Relaxed structures: PbTe

One point defect at a time was put into PbTe: Te vacancy; Pb-on-Te antisite; Te-on-Pb antisite. The perfect cell has 32 atoms. Its lattice was held, and the atoms relaxed.

A neutral Pb-on-Te antisite in PbTe (Fm-3m), 32-atom cell, relaxed in r2SCAN (VASP):
{"group": "Im-3m", "cell": {"a": 13.072}, "sites": [["Pb", "2a", 0, 0, 0], ["Pb", "8c", 0.25, 0.25, 0.25], ["Pb", "12d", 0, 0.25, 0.5], ["Pb", "12e", 0, 0, 0.2515], ["Te", "6b", 0, 0, 0.5], ["Te", "24h", 0, 0.2506, 0.2506]]}

A neutral Te-on-Pb antisite in PbTe (Fm-3m), 32-atom cell, relaxed in r2SCAN (VASP):
{"group": "Im-3m", "cell": {"a": 13.072}, "sites": [["Pb", "6b", 0, 0, 0.5], ["Pb", "24h", 0, 0.2508, 0.2508], ["Te", "2a", 0, 0, 0], ["Te", "8c", 0.25, 0.25, 0.25], ["Te", "12d", 0, 0.25, 0.5], ["Te", "12e", 0, 0, 0.2509]]}
